Relaxed structures: SnO2

In SnO2, a fraction x of the Sn atoms was replaced by Ti. Every composition used one cell of 12 atoms with 4 of these sites, and the atoms and the lattice relaxed.

TiSn3O8 (C222), relaxed in PBE:
{"group": "C222", "cell": {"a": 5.61, "b": 10.371, "c": 5.614}, "sites": [["O", "4g", 0, 0.3051, 0], ["O", "4h", 0, 0.2004, 0.5], ["O", "8l", 0.2423, 0.4541, 0.7588], ["Sn", "2d", 0, 0, 0.5], ["Sn", "4k", 0.25, 0.25, 0.7543], ["Ti", "2b", 0, 0.5, 0]]}

TiSnO4 (I-4m2), relaxed in PBE:
{"group": "I-4m2", "cell": {"a": 3.881, "c": 10.381}, "sites": [["O", "4e", 0, 0, 0.2069], ["O", "4f", 0, 0.5, 0.5569], ["Sn", "2a", 0, 0, 0], ["Ti", "2d", 0, 0.5, 0.75]]}

Ti3SnO8 (C222), relaxed in PBE:
{"group": "C222", "cell": {"a": 5.427, "b": 10.075, "c": 5.43}, "sites": [["O", "4g", 0, 0.2073, 0], ["O", "4h", 0, 0.295, 0.5], ["O", "8l", 0.242, 0.4488, 0.7411], ["Sn", "2a", 0, 0, 0], ["Ti", "2c", 0, 0.5, 0.5], ["Ti", "4k", 0.25, 0.25, 0.743]]}
